Relaxed structures: MnI2

A uniaxial stress strained a sheet of MnI2 along a shortest lattice vector. Positive strain is tensile. The atoms and the rest of the lattice relaxed, so that the only stress is the imposed one.

A sheet of MnI2, spin-polarized, relaxed in PBEsol (VASP):
6
Lattice="0 -7.0412 0 4.044 0 0 0 0 16.3034" pbc="T T F"
I 0 -4.684 6.522
I 2.022 -1.163 6.522
Mn 2.022 -3.521 8.152
Mn 0 0 8.152
I 2.022 -5.878 9.782
I 0 -2.357 9.782

A sheet of MnI2, -2% uniaxial strain along a shortest lattice vector, spin-polarized, relaxed in PBEsol (VASP):
6
Lattice="0 -7.0807 0 3.963 0 0 0 0 16.3034" pbc="T T F"
I 0 -4.719 6.511
I 1.981 -1.178 6.511
Mn 1.981 -3.54 8.152
Mn 0 0 8.152
I 1.981 -5.902 9.793
I 0 -2.362 9.793

A sheet of MnI2, -1% uniaxial strain along a shortest lattice vector, spin-polarized, relaxed in PBEsol (VASP):
6
Lattice="0 -7.0615 0 4.0034 0 0 0 0 16.3034" pbc="T T F"
I 0 -4.701 6.516
I 2.002 -1.17 6.516
Mn 2.002 -3.531 8.152
Mn 0 0 8.152
I 2.002 -5.891 9.787
I 0 -2.36 9.787

A sheet of MnI2, +1% uniaxial strain along a shortest lattice vector, spin-polarized, relaxed in PBEsol (VASP):
6
Lattice="0 -7.0206 0 4.0843 0 0 0 0 16.3034" pbc="T T F"
I 0 -4.667 6.527
I 2.042 -1.157 6.527
Mn 2.042 -3.51 8.152
Mn 0 0 8.152
I 2.042 -5.864 9.776
I 0 -2.354 9.776

A sheet of MnI2, +2% uniaxial strain along a shortest lattice vector, spin-polarized, relaxed in PBEsol (VASP):
6
Lattice="0 -6.9995 0 4.1247 0 0 0 0 16.3034" pbc="T T F"
I 0 -4.651 6.532
I 2.062 -1.151 6.532
Mn 2.062 -3.5 8.152
Mn 0 0 8.152
I 2.062 -5.849 9.771
I 0 -2.349 9.771

A sheet of MnI2, +2% uniaxial strain along a shortest lattice vector, other dimensions held, spin-polarized, relaxed in PBEsol (VASP):
6
Lattice="0 -7.0411 0 4.1247 0 0 0 0 16.3034" pbc="T T F"
I 0 -4.68 6.537
I 2.062 -1.159 6.537
Mn 2.062 -3.521 8.152
Mn 0 0 8.152
I 2.062 -5.882 9.766
I 0 -2.361 9.766
